Relaxed structures: IrGe

In IrGe, every Ge atom was replaced by Ga or Pb. Each began in the structure of IrGe, and the atoms and the lattice relaxed within its symmetry.

IrGe (Pnma), relaxed in SOGGA (VASP):
{"group": "Pnma", "cell": {"a": 5.552, "b": 3.52, "c": 6.236}, "sites": [["Ge", "4c", 0.1876, 0.25, 0.4233], ["Ir", "4c", 0.0059, 0.25, 0.797]]}

IrGe (Pnma), relaxed in r2SCAN+SOC (our DFT code):
{"group": "Pnma", "cell": {"a": 5.553, "b": 3.593, "c": 6.266}, "sites": [["Ge", "4c", 0.1912, 0.25, 0.4208], ["Ir", "4c", 0.001, 0.25, 0.7922]]}

IrGe (Pnma), relaxed in HSE06 (our DFT code):
{"group": "Pnma", "cell": {"a": 5.594, "b": 3.498, "c": 6.297}, "sites": [["Ge", "4c", 0.1909, 0.25, 0.4257], ["Ir", "4c", 0.0023, 0.25, 0.7923]]}

IrGa (Pnma), relaxed in r2SCAN (our DFT code):
{"group": "Pnma", "cell": {"a": 5.391, "b": 4.03, "c": 5.559}, "sites": [["Ga", "4c", 0.1599, 0.25, 0.3802], ["Ir", "4c", 0.029, 0.25, 0.8216]]}

IrGa (Pnma), relaxed in PBEsol (our DFT code):
{"group": "Pnma", "cell": {"a": 5.367, "b": 4.127, "c": 5.311}, "sites": [["Ga", "4c", 0.1544, 0.25, 0.3665], ["Ir", "4c", 0.0405, 0.25, 0.8316]]}

IrGa (Pnma), relaxed in SOGGA (VASP) (doubtful: it relaxed to a cell whose proportions differ from the given one's by over 8%):
{"group": "Pnma", "cell": {"a": 5.33, "b": 4.139, "c": 5.271}, "sites": [["Ga", "4c", 0.1512, 0.25, 0.3648], ["Ir", "4c", 0.045, 0.25, 0.8344]]}

IrGa (Pnma), relaxed in r2SCAN+SOC (our DFT code):
{"group": "Pnma", "cell": {"a": 5.382, "b": 4.012, "c": 5.615}, "sites": [["Ga", "4c", 0.1613, 0.25, 0.383], ["Ir", "4c", 0.0267, 0.25, 0.8204]]}

IrPb (Cmcm), relaxed in SOGGA (VASP):
{"group": "Cmcm", "cell": {"a": 4.114, "b": 7.128, "c": 5.584}, "sites": [["Ir", "4b", 0, 0.5, 0], ["Pb", "4c", 0, 0.1667, 0.25]]}

IrPb (Cmcm), relaxed in r2SCAN+SOC (our DFT code):
{"group": "Cmcm", "cell": {"a": 4.165, "b": 7.218, "c": 5.594}, "sites": [["Ir", "4b", 0, 0.5, 0], ["Pb", "4c", 0, 0.1667, 0.25]]}

IrPb (Cmcm), relaxed in HSE06 (our DFT code):
{"group": "Cmcm", "cell": {"a": 4.088, "b": 7.102, "c": 5.695}, "sites": [["Ir", "4b", 0, 0.5, 0], ["Pb", "4c", 0, 0.1671, 0.25]]}
